Computed properties of Sr2In6Cd (P-3m1)

This crystal was modelled from Sr2In6Sn (P-3m1) by replacing Sn by Si, then replacing Si by Cd.

The geometry is from r2SCAN (our DFT code, 500 eV cutoff) under symmetry constraints. Values from PBEsol (our DFT code), r2SCAN+rVV10+SOC (our DFT code) and the machine-learned potential MACE-MPA-0 follow a separate relaxation.

Computing times, on virtual CPUs of a shared AMD EPYC server
Method | k-points | One run
r2SCAN (our DFT code) | 6×6×5 | 58 s on 1 CPU
r2SCAN (GPAW) | 6×6×5 | not given
PBEsol (our DFT code) | 6×6×5 | 46 s on 1 CPU
r2SCAN+rVV10+SOC (our DFT code) | 6×6×5 | 2.4 min on 2 CPUs
OFR2 (VASP) | 6×6×5 | not given
HSE06 (our DFT code) | 6×6×5 | 90 s on 8 CPUs
HSEsol (our DFT code) | 6×6×5 | 63 s on 8 CPUs
MACE-MPA-0 | n/a | under 1 s on 1 CPU
One run is the wall time to compute the 9-atom cell from scratch, at fixed geometry with those k-points, plus any analysis of its bands, orbitals and charges, which differs between methods.

The density of states is a broadened average over interpolated bands, and can be 20% or more from the value at the Fermi level itself.

data_Sr2In6Cd
_symmetry_space_group_name_H-M 'P-3m1'
_symmetry_Int_Tables_number 164
_cell_length_a 6.598
_cell_length_b 6.598
_cell_length_c 6.678
_cell_angle_alpha 90
_cell_angle_beta 90
_cell_angle_gamma 120
loop_
_atom_site_label
_atom_site_fract_x
_atom_site_fract_y
_atom_site_fract_z
Sr1 0.3333 0.6667 0.1353
In1 0.3517 0.1759 0.3307
Cd1 0 0 0

At 0 K, PBEsol finds no imaginary vibration at the zone centre.

Property | r2SCAN | PBEsol | r2SCAN+rVV10+SOC | MACE-MPA-0
Formation energy (eV/atom) | −0.414 | −0.349 | −0.424 | −0.318
Volume per atom (Å³) | 27.97 | 27.07 | 27.35 | 28.82
Bulk modulus (GPa) | n/a | 42 | n/a | 32
Density of states at E_F (states/eV per atom) | 0.41 | 0.44 | 0.40 | n/a
Highest phonon at Γ (cm⁻¹) | n/a | 150 | n/a | 128

It has no band gap in r2SCAN. It has none in HSE06 or HSEsol either.